Tetragonal Mg4La5Y3 from first principles

Mg4La5Y3 was modelled from MgLa2 (P4/mmm) by replacing 37.5% of the La by Y in an ordered pattern.

How was it computed?
The DFT code relaxed the cell in r2SCAN, with the DFT code's soft PAW datasets, plane waves to 500 eV, Gaussian smearing of 0.1 eV. A copy was also relaxed with the hybrid HSE06 and PBEsol.

Computing times, on virtual CPUs of a shared AMD EPYC server
Method | k-points | One run
r2SCAN | 6×6×6 | 1.7 min on 1 CPU
PBEsol | 6×6×6 | 63 s on 1 CPU
r2SCAN+SOC | 6×6×6 | 96 s on 4 CPUs
HSE06 | 6×6×6 | 70 s on 16 CPUs
One run is the wall time to compute the 12-atom cell from scratch, at fixed geometry with those k-points, plus any analysis of its bands, orbitals and charges, which differs between methods.

HSE06 tends to make a metal's bands too wide and its moments too large, so a GGA is often nearer to measurement. The density of states is a broadened average over interpolated bands, and can be 20% or more from the value at the Fermi level itself.

Where are the atoms?
The crystal is tetragonal (I4/mmm). Its primitive cell in extended XYZ format, in Å:
12
Lattice="-3.8452 3.8452 0 -3.8452 -3.8452 0 3.8452 0 12.9061" pbc="T T T"
Mg -1.923 -1.923 1.97
Mg -1.923 1.923 1.97
Mg -1.923 -1.923 10.936
Mg -1.923 1.923 10.936
Y 0 0 0
Y -3.845 0 3.916
Y 0 0 8.99
La -3.845 0 0
La -1.923 -1.923 6.453
La -1.923 1.923 6.453
La 0 0 3.969
La -3.845 0 8.937

What does the calculation predict?
Formation energy (eV/atom): r2SCAN gives −0.074, HSE06 gives −0.095, PBEsol gives −0.054
Volume per atom (Å³): r2SCAN gives 31.80, HSE06 gives 32.24, PBEsol gives 29.94
Bulk modulus (GPa): PBEsol gives 36
Density of states within 0.4 eV of E_F (states/eV per atom): r2SCAN gives 1.16, HSE06 gives 0.99, PBEsol gives 1.19
Shear modulus (GPa): PBEsol gives 23
Debye temperature from elasticity (K): PBEsol gives 231

It has no band gap in r2SCAN, and the states at the Fermi level are mainly La d and Y d. It has none in HSE06 either.

What is known of its stability?
At 0 K, r2SCAN finds no imaginary vibration at the zone centre.